Relaxed structures: Zr3AlO

In Zr3AlO, a fraction x of the Al atoms was replaced by Cr. Every composition used one cell of 10 atoms with 2 of these sites, and the atoms and the lattice relaxed.

Zr3AlO (Cmcm), relaxed in vdW-DF3-opt1 (Quantum ESPRESSO):
{"group": "Cmcm", "cell": {"a": 3.378, "b": 11.326, "c": 8.89}, "sites": [["Al", "4c", 0, 0.2543, 0.25], ["O", "4a", 0, 0, 0], ["Zr", "4c", 0, 0.0446, 0.75], ["Zr", "8f", 0, 0.3686, 0.5436]]}

Zr3AlO (Cmcm), relaxed in HSE12s (our DFT code):
{"group": "Cmcm", "cell": {"a": 3.358, "b": 11.422, "c": 8.877}, "sites": [["Al", "4c", 0, 0.2559, 0.75], ["O", "4a", 0, 0, 0], ["Zr", "4c", 0, 0.0458, 0.25], ["Zr", "8f", 0, 0.3675, 0.0455]]}

Zr3AlO (Cmcm), relaxed in LDA (CP2K):
{"group": "Cmcm", "cell": {"a": 3.354, "b": 11.157, "c": 8.767}, "sites": [["Al", "4c", 0, 0.2538, 0.75], ["O", "4a", 0, 0, 0], ["Zr", "4c", 0, 0.0458, 0.25], ["Zr", "8f", 0, 0.3692, 0.0441]]}

Zr6AlCrO2 (Amm2), relaxed in PBEsol (our DFT code):
{"group": "Amm2", "cell": {"a": 8.778, "b": 3.324, "c": 11.236}, "sites": [["Al", "2b", 0.5, 0, 0.2555], ["Cr", "2a", 0, 0, 0.7394], ["O", "4c", 0.2479, 0, 0.0007], ["Zr", "2a", 0, 0, 0.0538], ["Zr", "2b", 0.5, 0, 0.9564], ["Zr", "4c", 0.1933, 0, 0.362], ["Zr", "4c", 0.2884, 0, 0.6347]]}

Zr6AlCrO2 (Amm2), relaxed in vdW-DF3-opt1 (Quantum ESPRESSO):
{"group": "Amm2", "cell": {"a": 8.797, "b": 3.331, "c": 11.278}, "sites": [["Al", "2a", 0, 0, 0.256], ["Cr", "2b", 0.5, 0, 0.7394], ["O", "4c", 0.2521, 0, 0.0007], ["Zr", "2a", 0, 0, 0.9565], ["Zr", "2b", 0.5, 0, 0.0539], ["Zr", "4c", 0.2116, 0, 0.635], ["Zr", "4c", 0.3073, 0, 0.3615]]}

Zr6AlCrO2 (Amm2), relaxed in HSE12s (our DFT code):
{"group": "Amm2", "cell": {"a": 8.793, "b": 3.335, "c": 11.402}, "sites": [["Al", "2b", 0.5, 0, 0.2572], ["Cr", "2a", 0, 0, 0.7358], ["O", "4c", 0.249, 0, 0.0011], ["Zr", "2a", 0, 0, 0.0545], ["Zr", "2b", 0.5, 0, 0.9558], ["Zr", "4c", 0.19, 0, 0.3617], ["Zr", "4c", 0.2881, 0, 0.6356]]}

Zr6AlCrO2 (Amm2), relaxed in HSE06 (our DFT code):
{"group": "Amm2", "cell": {"a": 8.805, "b": 3.336, "c": 11.393}, "sites": [["Al", "2b", 0.5, 0, 0.2566], ["Cr", "2a", 0, 0, 0.7367], ["O", "4c", 0.2494, 0, 0.001], ["Zr", "2a", 0, 0, 0.0552], ["Zr", "2b", 0.5, 0, 0.9552], ["Zr", "4c", 0.1901, 0, 0.3609], ["Zr", "4c", 0.2881, 0, 0.6363]]}

Zr6AlCrO2 (Amm2), relaxed in LDA (CP2K):
{"group": "Amm2", "cell": {"a": 8.692, "b": 3.298, "c": 11.117}, "sites": [["Al", "2b", 0.5, 0, 0.2557], ["Cr", "2a", 0, 0, 0.7398], ["O", "4c", 0.2477, 0, 0.0005], ["Zr", "2a", 0, 0, 0.0548], ["Zr", "2b", 0.5, 0, 0.9559], ["Zr", "4c", 0.1931, 0, 0.362], ["Zr", "4c", 0.2895, 0, 0.6344]]}

Zr3CrO (Cmcm), relaxed in PBEsol (our DFT code):
{"group": "Cmcm", "cell": {"a": 3.32, "b": 11.152, "c": 8.608}, "sites": [["Cr", "4c", 0, 0.263, 0.75], ["O", "4a", 0, 0, 0], ["Zr", "4c", 0, 0.0595, 0.25], ["Zr", "8f", 0, 0.3606, 0.0585]]}

Zr3CrO (Cmcm), relaxed in HSE12s (our DFT code):
{"group": "Cmcm", "cell": {"a": 3.349, "b": 11.279, "c": 8.612}, "sites": [["Cr", "4c", 0, 0.2653, 0.75], ["O", "4a", 0, 0, 0], ["Zr", "4c", 0, 0.0588, 0.25], ["Zr", "8f", 0, 0.3589, 0.059]]}

Zr3CrO (Cmcm), relaxed in LDA (CP2K):
{"group": "Cmcm", "cell": {"a": 3.288, "b": 11.034, "c": 8.535}, "sites": [["Cr", "4c", 0, 0.2625, 0.75], ["O", "4a", 0, 0, 0], ["Zr", "4c", 0, 0.0605, 0.25], ["Zr", "8f", 0, 0.3608, 0.0594]]}
